Triclinic Ga2Si2S3O3 from first principles

Ga2Si2S3O3 was derived from AlSiO3 (P-31m) by replacing 50% of the O by S in an ordered pattern, then replacing Al by Ga.

Method
The geometry is from r2SCAN (our DFT code, 500 eV cutoff). Single-point runs followed with the hybrid HSE06 (VASP). Values from PBEsol (our DFT code) follow a separate relaxation.

Computing times, on virtual CPUs of a shared AMD EPYC server
Method | k-points | One run
r2SCAN (our DFT code) | 6×6×5 | 2.5 min on 1 CPU
PBEsol (our DFT code) | 6×6×5 | 92 s on 1 CPU
r2SCAN+D3(BJ)-ATM (our DFT code) | 6×6×5 | 65 s on 1 CPU
DD-r2SCANH (our DFT code) | 3×3×3 | 78 s on 1 CPU
HSE06 (VASP) | 3×3×3 | not given
One run is the wall time to compute the 10-atom cell from scratch, at fixed geometry with those k-points, plus any analysis of its bands, orbitals and charges, which differs between methods. One run of DD-r2SCANH (our DFT code) leaves out the run for its permittivity.

The cell's proportions changed by 24% as it relaxed. The formation energy's elemental references include the S8 molecule.

Structure
{"space_group": "P1 (No. 1)", "abc_angstrom": [4.993, 5.816, 6.107], "angles": [81.9, 82.72, 67.83], "sites": [["S", "1a", 0.5899, 0.3337, 0.23], ["S", "1a", 0.3951, 0.662, 0.7584], ["S", "1a", 0.9206, 0.6869, 0.3033], ["O", "1a", 0.1094, 0.2437, 0.7516], ["O", "1a", 0.2746, 0.0177, 0.1466], ["O", "1a", 0.7245, 0.0036, 0.8319], ["Ga", "1a", 0.6048, 0.7338, 0.0533], ["Ga", "1a", 0.3752, 0.2718, 0.9232], ["Si", "1a", 0.9829, 0.0248, 0.3101], ["Si", "1a", 0.0229, 0.022, 0.6916]]}

Stability
At 0 K, r2SCAN finds no imaginary vibration at the zone centre.

Properties
Method | Band gap (eV) | Formation energy (eV/atom) | Volume per atom (Å³) | Mean static permittivity
r2SCAN | 2.32 | −1.385 | 16.21 | 10.6
HSE06 | 3.03 | n/a | n/a | n/a
PBEsol | 1.85 | −1.279 | 15.88 | 12.0

In r2SCAN the gap is indirect; the valence edge is mainly S p.